Trigonal NiCu7In4 from first principles

The starting structure is that of Cu2In (P6_3/mmc), with 1/8 of the Cu replaced by Ni in one ordered arrangement.

The geometry is from r2SCAN (VASP, 500 eV cutoff) under symmetry constraints. Values from the machine-learned potential PET-OMat-S follow a separate relaxation.

Computing times, on virtual CPUs of a shared Intel Xeon server
Method | k-points | One run
r2SCAN (VASP) | 8×8×3 | not given
r2SCAN (GPAW) | 8×8×3 | 12 min on 8 CPUs
revTPSS (VASP) | 8×8×3 | not given
PET-OMat-S | n/a | under 1 s on 1 CPU
One run is the wall time to compute the 12-atom cell from scratch, at fixed geometry with those k-points, plus any analysis of its bands, orbitals and charges, which differs between methods.

A machine-learned potential finds that this structure, once disturbed, distorts and gains at least 33 meV per atom. The properties listed below are for a state with no moment on Ni. The density of states is a broadened average over interpolated bands, and can be 20% or more from the value at the Fermi level itself.

{"space_group": "P-3m1 (No. 164)", "abc_angstrom": [4.316, 4.316, 10.853], "angles": [90, 90, 120], "sites": [["Ni", "1b", 0, 0, 0.5], ["Cu", "2c", 0, 0, 0.2531], ["Cu", "1a", 0, 0, 0], ["Cu", "2d", 0.3333, 0.6667, 0.1675], ["Cu", "2d", 0.6667, 0.3333, 0.3352], ["In", "2d", 0.6667, 0.3333, 0.0957], ["In", "2d", 0.3333, 0.6667, 0.4092]]}

At 0 K, PET-OMat-S finds it unstable, with imaginary vibration in a supercell of 48 atoms (down to 28i cm⁻¹).

Property | r2SCAN | PET-OMat-S
Formation energy (eV/atom) | 0.019 | 0.038
Volume per atom (Å³) | 14.59 | 14.97
Bulk modulus (GPa) | n/a | 107
Density of states within 0.4 eV of E_F (states/eV per atom) | 0.25 | n/a

It has no band gap in r2SCAN.